Computed properties of La2CoGaSb (P4/mmm)

The starting structure is a calculated one from the Alexandria database (agm001639853).

We optimised the atoms and lattice with plane-wave r2SCAN in our DFT code, keeping the symmetry. We then ran optB86b-vdW (VASP) on the result. For comparison we relaxed it with PBEsol (our DFT code) and the machine-learned potential MACE-MPA-0.

Computing times, on virtual CPUs of a shared Intel Xeon server
Method | k-points | One run
r2SCAN (our DFT code) | 8×8×9 | 82 s on 1 CPU
r2SCAN (VASP) | 8×8×9 | not given
PBEsol (our DFT code) | 8×8×9 | 52 s on 1 CPU
optB86b-vdW (VASP) | 8×8×9 | not given
r2SCAN+rVV10 (our DFT code) | 8×8×9 | 48 s on 1 CPU
mBEEF (VASP) | 8×8×9 | not given
HISS (our DFT code) | 7×7×7 | 48 s on 6 CPUs
HSE06 (our DFT code) | 7×7×7 | 48 s on 6 CPUs
MACE-MPA-0 | n/a | under 1 s on 1 CPU
PBEsol+DMFT (w2dynamics) | 8×6×6 | not given
One run is the wall time to compute the 5-atom cell from scratch, at fixed geometry with those k-points, plus any analysis of its bands, orbitals and charges, which differs between methods. DMFT's k-points and times are for primitive cells, which can have fewer atoms, and one run covers its bands and all the iterations of its loop.

The properties listed below are for a state with no moment on Co. The density of states is a broadened average over interpolated bands, and can be 20% or more from the value at the Fermi level itself.

The crystal is tetragonal (P4/mmm). Its primitive cell in extended XYZ format, in Å:
5
Lattice="5.2824 0 0 0 5.2824 0 0 0 4.5861" pbc="T T T"
Co 0 0 2.293
Ga 0 0 0
Sb 2.641 2.641 0
La 0 2.641 2.293
La 2.641 0 2.293

Formation energy (eV/atom): r2SCAN gives −0.748, PBEsol gives −0.703, MACE-MPA-0 gives −0.670
Volume per atom (Å³): r2SCAN gives 25.59, PBEsol gives 24.59, MACE-MPA-0 gives 26.36
Bulk modulus (GPa): PBEsol gives 69, MACE-MPA-0 gives 54
Density of states at E_F (states/eV per atom): r2SCAN gives 0.42, PBEsol gives 0.49, optB86b-vdW gives 0.51
Shear modulus (GPa): PBEsol gives 33, MACE-MPA-0 gives 24
Debye temperature from elasticity (K): PBEsol gives 246, MACE-MPA-0 gives 213
Highest phonon at Γ (cm⁻¹): PBEsol gives 365, MACE-MPA-0 gives 296

It has no band gap in r2SCAN. It has none in HISS or HSE06 either. Dynamical mean-field theory (PBEsol+DMFT in w2dynamics; U = 7.3 eV and J = 0.88 eV on Co d; a static U of 2 eV on Sb p; no 4f states) describes the paramagnet at 600 K. Such results depend on U and J, and some true Mott insulators stay metals. The paramagnet is a Fermi liquid. It has a mass enhancement of 1.1 and no large unscreened d moment.

At 0 K, PBEsol finds no imaginary vibration at the zone centre.